Relaxed structures: HfZr2AlN

Superlattices of HfZr2AlN and HfTi2AlN were built with (010) interfaces. Each has n planes of Zr and then n of Ti, and n was varied. Indices refer to the conventional cell of the ordered crystal (Cmcm). Each stands free: its atoms and lattice relaxed, so the two kinds of layer share one in-plane lattice. The two pure crystals are given unstrained, in the same structure.

HfZrTiAlN (Amm2), 1 + 1 superlattice, relaxed in PBEsol:
{"group": "Amm2", "cell": {"a": 8.796, "b": 3.218, "c": 11.092}, "sites": [["Al", "2a", 0, 0, 0.2533], ["Al", "2b", 0.5, 0, 0.7564], ["Hf", "2a", 0, 0, 0.9568], ["Hf", "2b", 0.5, 0, 0.0355], ["N", "4c", 0.2516, 0, 0.9936], ["Ti", "4c", 0.2856, 0, 0.3765], ["Zr", "4c", 0.2123, 0, 0.6289]]}

HfZrTiAlN (Amm2), 1 + 1 superlattice, relaxed in HSE06:
{"group": "Amm2", "cell": {"a": 8.839, "b": 3.229, "c": 11.141}, "sites": [["Al", "2a", 0, 0, 0.2529], ["Al", "2b", 0.5, 0, 0.7566], ["Hf", "2a", 0, 0, 0.9562], ["Hf", "2b", 0.5, 0, 0.0367], ["N", "4c", 0.2519, 0, 0.9932], ["Ti", "4c", 0.2855, 0, 0.3769], ["Zr", "4c", 0.2124, 0, 0.6287]]}

HfZrTiAlN (Amm2), 1 + 1 superlattice, relaxed in HISS:
{"group": "Amm2", "cell": {"a": 8.814, "b": 3.221, "c": 11.116}, "sites": [["Al", "2a", 0, 0, 0.2532], ["Al", "2b", 0.5, 0, 0.7564], ["Hf", "2a", 0, 0, 0.956], ["Hf", "2b", 0.5, 0, 0.0372], ["N", "4c", 0.2521, 0, 0.9929], ["Ti", "4c", 0.2856, 0, 0.3767], ["Zr", "4c", 0.2122, 0, 0.629]]}

HfZrTiAlN (Pmma), 2 + 2 superlattice, relaxed in PBEsol:
{"group": "Pmma", "cell": {"a": 8.779, "b": 3.221, "c": 11.112}, "sites": [["Al", "2e", 0.25, 0, 0.7387], ["Al", "2f", 0.25, 0.5, 0.262], ["Hf", "2e", 0.25, 0, 0.0446], ["Hf", "2f", 0.25, 0.5, 0.5352], ["N", "2a", 0, 0, 0], ["N", "2d", 0, 0.5, 0.5], ["Ti", "4i", 0.0344, 0, 0.3808], ["Zr", "4j", 0.0409, 0.5, 0.8672]]}

HfZrTiAlN (Pmma), 2 + 2 superlattice, relaxed in HSE06:
{"group": "Pmma", "cell": {"a": 8.818, "b": 3.233, "c": 11.159}, "sites": [["Al", "2e", 0.25, 0, 0.7392], ["Al", "2f", 0.25, 0.5, 0.2623], ["Hf", "2e", 0.25, 0, 0.0455], ["Hf", "2f", 0.25, 0.5, 0.5363], ["N", "2a", 0, 0, 0], ["N", "2d", 0, 0.5, 0.5], ["Ti", "4i", 0.0342, 0, 0.3811], ["Zr", "4j", 0.0409, 0.5, 0.8675]]}

HfZrTiAlN (Pmma), 2 + 2 superlattice, relaxed in HISS:
{"group": "Pmma", "cell": {"a": 8.794, "b": 3.226, "c": 11.133}, "sites": [["Al", "2e", 0.25, 0, 0.7388], ["Al", "2f", 0.25, 0.5, 0.2624], ["Hf", "2e", 0.25, 0, 0.0458], ["Hf", "2f", 0.25, 0.5, 0.5365], ["N", "2a", 0, 0, 0], ["N", "2d", 0, 0.5, 0.5], ["Ti", "4i", 0.0341, 0, 0.3809], ["Zr", "4j", 0.041, 0.5, 0.8672]]}

HfTi2AlN (Cmcm), relaxed in PBEsol:
{"group": "Cmcm", "cell": {"a": 3.104, "b": 10.708, "c": 8.725}, "sites": [["Al", "4c", 0, 0.2433, 0.25], ["Hf", "4c", 0, 0.0378, 0.75], ["N", "4a", 0, 0, 0], ["Ti", "8f", 0, 0.3741, 0.5314]]}

HfTi2AlN (Cmcm), relaxed in HSE06:
{"group": "Cmcm", "cell": {"a": 3.111, "b": 10.747, "c": 8.762}, "sites": [["Al", "4c", 0, 0.2431, 0.25], ["Hf", "4c", 0, 0.0387, 0.75], ["N", "4a", 0, 0, 0], ["Ti", "8f", 0, 0.3744, 0.5312]]}

HfTi2AlN (Cmcm), relaxed in HISS:
{"group": "Cmcm", "cell": {"a": 3.099, "b": 10.711, "c": 8.735}, "sites": [["Al", "4c", 0, 0.2432, 0.25], ["Hf", "4c", 0, 0.0391, 0.75], ["N", "4a", 0, 0, 0], ["Ti", "8f", 0, 0.374, 0.531]]}
